Computed properties of MgCd2Zn3C2S2 (P2)

This crystal was derived from Cd3Zn3C2S2 (Cmm2; itself made from Zn3P2 by substitution) by replacing 33.3% of the Cd by Mg in an ordered pattern.

Method
VASP relaxed the cell in PBEsol, with PBE PAW potentials (C, Mg, S, Zn, Cd), a 520 eV cutoff, Gaussian smearing of 0.02 eV. That geometry also served for the hybrid HSE06 (VASP). A copy was also relaxed with the machine-learned potential PET-OMat-S.

Computing times, on virtual CPUs of a shared server
Method | k-points | One run
PBEsol (VASP) | 5×5×4 | 3.5 min on 1 CPU
r2SCAN+D4 (VASP) | 5×5×4 | 6.3 min on 4 CPUs
HSE06 (VASP) | 3×3×3 | 4.1 min on 8 CPUs
PET-OMat-S | n/a | under 1 s on 1 CPU
One run is the wall time to compute the 10-atom cell from scratch, at fixed geometry with those k-points, plus any analysis of its bands, orbitals and charges, which differs between methods.

A machine-learned potential finds that this structure, once disturbed, distorts and gains at least 84 meV per atom. The HSE06 k-mesh misses a band edge, which was reached by a step of 0.10 eV along the PBEsol bands. The formation energy's elemental references include diamond-cubic C and the S8 molecule.

Structure
Monoclinic, P2 (No. 3), with a = 5.372 Å, b = 5.831 Å, c = 5.384 Å, β = 96.5°
C 2e (0.733, 0.751, 0.264)
S 2e (0.265, 0.287, 0.245)
Zn 1b (0, 0.552, 1/2), 1d (1/2, 0.640, 1/2), 1c (1/2, 0.547, 0)
Mg 1c (1/2, 0.003, 0)
Cd 1a (0, 0.666, 0), 1b (0, 0.017, 1/2)

Stability
At 0 K, PBEsol finds no imaginary vibration at the zone centre, though PET-OMat-S finds it unstable, with imaginary vibration in a supercell of 80 atoms (down to 31i cm⁻¹). In PBEsol it is unstable against its elements.

Properties
Property | PBEsol | HSE06 | PET-OMat-S
Band gap (eV) | 0.33 | 1.13 | n/a
Formation energy (eV/atom) | 0.188 | n/a | 0.177
Volume per atom (Å³) | 16.75 | n/a | 17.62
Bulk modulus (GPa) | 77 | n/a | n/a

In PBEsol the gap is indirect; the valence edge is mainly S p and C p.